Relaxed structures: Sr2TiSnO6

A uniaxial stress strained Sr2TiSnO6 along [110]. Positive strain is tensile. The atoms and the rest of the lattice relaxed, so that the only stress is the imposed one.

Sr2TiSnO6 (I4/m), +1% uniaxial strain along [110], relaxed in PBE (VASP):
{"group": "C2/m", "cell": {"a": 7.984, "b": 8.093, "c": 5.676, "beta": 134.64}, "sites": [["O", "4g", 0, 0.2563, 0], ["O", "4i", 0.2031, 0.5, 0.9189], ["O", "4i", 0.2163, 0, 0.5125], ["Sn", "2a", 0, 0, 0], ["Sr", "4h", 0, 0.2505, 0.5], ["Ti", "2b", 0, 0.5, 0]]}

Sr2TiSnO6 (I4/m), +2% uniaxial strain along [110], relaxed in PBE (VASP):
{"group": "C2/m", "cell": {"a": 7.971, "b": 8.07, "c": 5.698, "beta": 134.29}, "sites": [["O", "4g", 0, 0.2565, 0], ["O", "4i", 0.204, 0.5, 0.9205], ["O", "4i", 0.2175, 0, 0.5122], ["Sn", "2a", 0, 0, 0], ["Sr", "4h", 0, 0.2509, 0.5], ["Ti", "2b", 0, 0.5, 0]]}

Sr2TiSnO6 (I4/m), +3% uniaxial strain along [110], relaxed in PBE (VASP):
{"group": "C2/m", "cell": {"a": 7.957, "b": 8.049, "c": 5.72, "beta": 133.94}, "sites": [["O", "4g", 0, 0.2566, 0], ["O", "4i", 0.2047, 0.5, 0.9219], ["O", "4i", 0.2185, 0, 0.5118], ["Sn", "2a", 0, 0, 0], ["Sr", "4h", 0, 0.2514, 0.5], ["Ti", "2b", 0, 0.5, 0]]}

Sr2TiSnO6 (I4/m), +3% uniaxial strain along [110], other dimensions held, relaxed in PBE (VASP):
{"group": "C2/m", "cell": {"a": 7.997, "b": 8.117, "c": 5.741, "beta": 134.15}, "sites": [["O", "4g", 0, 0.2566, 0], ["O", "4i", 0.2048, 0.5, 0.9224], ["O", "4i", 0.2184, 0, 0.5119], ["Sn", "2a", 0, 0, 0], ["Sr", "4h", 0, 0.2511, 0.5], ["Ti", "2b", 0, 0.5, 0]]}
